Fe4MnNi2 (R-3m)

This crystal was derived from Fe4CoNi2 (R-3m; itself made from Fe by substitution) by replacing Co by Mn.

PBE: plane-wave DFT (GPAW), gave the structure
PET-OMat-S: machine-learned potential, relaxed for itself

Computing times, on virtual CPUs of a shared server
Method | k-points | One run
PBE (GPAW) | 12×12×12 | 20 min on 8 CPUs
PET-OMat-S | n/a | under 1 s on 1 CPU
One run is the wall time to compute the 7-atom cell from scratch, at fixed geometry with those k-points, plus any analysis of its bands, orbitals and charges, which differs between methods.

The density of states is a broadened average over interpolated bands, and can be 20% or more from the value at the Fermi level itself. The formation energy's elemental references include antiferromagnetic fcc Mn. The spins were started parallel, and another order may lie lower.

The crystal is trigonal (R-3m). Its primitive cell in extended XYZ format, in Å:
7
Lattice="-4.0412 0 0 2.0206 -3.4997 0 2.0206 1.1666 5.7491" pbc="T T T"
Fe -2.021 -1.167 0.387
Fe 2.021 -1.167 5.362
Fe 0 0 3.696
Fe 0 -2.333 2.053
Mn 2.021 -1.167 2.875
Ni 0 0 1.256
Ni 0 -2.333 4.493

At 0 K, PET-OMat-S finds no imaginary vibration in a supercell of 56 atoms. In PBE it is unstable against its elements.

Property | PBE | PET-OMat-S
Formation energy (eV/atom) | 0.111 | 0.096
Spin moment per atom (μB) | 1.91 | n/a
Volume per atom (Å³) | 11.62 | 11.36
Bulk modulus (GPa) | n/a | 150
Density of states at E_F (states/eV per atom) | 1.57 | n/a

It has no band gap in PBE, and the states at the Fermi level are mainly Fe d, Ni d and Mn d.